Monoclinic Zr2Ir4SnSi from first principles

Zr2Ir4SnSi was modelled from ZrIr2Si (Cmcm) by making a 2 + 2 superlattice of Si and Sn (001) planes (on the ordered crystal's own axes).

We optimised the atoms and lattice with plane-wave r2SCAN in VASP, keeping the symmetry.

Computing times, on virtual CPUs of a shared Intel Xeon server
Method | k-points | One run
r2SCAN (VASP) | 9×9×2 | 4.7 min on 16 CPUs
MGGAC (VASP) | 9×9×2 | 5.1 min on 8 CPUs
One run is the wall time to compute the 16-atom cell from scratch, at fixed geometry with those k-points, plus any analysis of its bands, orbitals and charges, which differs between methods.

The density of states is a broadened average over interpolated bands, and can be 20% or more from the value at the Fermi level itself.

data_Zr2Ir4SnSi
_symmetry_space_group_name_H-M 'C2/m'
_symmetry_Int_Tables_number 12
_cell_length_a 10.89
_cell_length_b 3.467
_cell_length_c 14.401
_cell_angle_alpha 90
_cell_angle_beta 90.49
_cell_angle_gamma 90
loop_
_atom_site_label
_atom_site_fract_x
_atom_site_fract_y
_atom_site_fract_z
Sn1 0.2512 0 0.627
Si1 0.261 0 0.1222
Zr1 0.4741 0 0.3684
Zr2 0.5349 0 0.1204
Ir1 0.1172 0 0.4709
Ir2 0.8647 0 0.0203
Ir3 0.1294 0 0.7859
Ir4 0.1243 0 0.262

Property | r2SCAN
Formation energy (eV/atom) | −0.740
Volume per atom (Å³) | 16.99
Density of states within 0.4 eV of E_F (states/eV per atom) | 0.51

It has no band gap in r2SCAN, and the states at the Fermi level are mainly Ir d. The machine-learned potential PET-OMAD-S has no result, as it relaxes the crystal to another structure.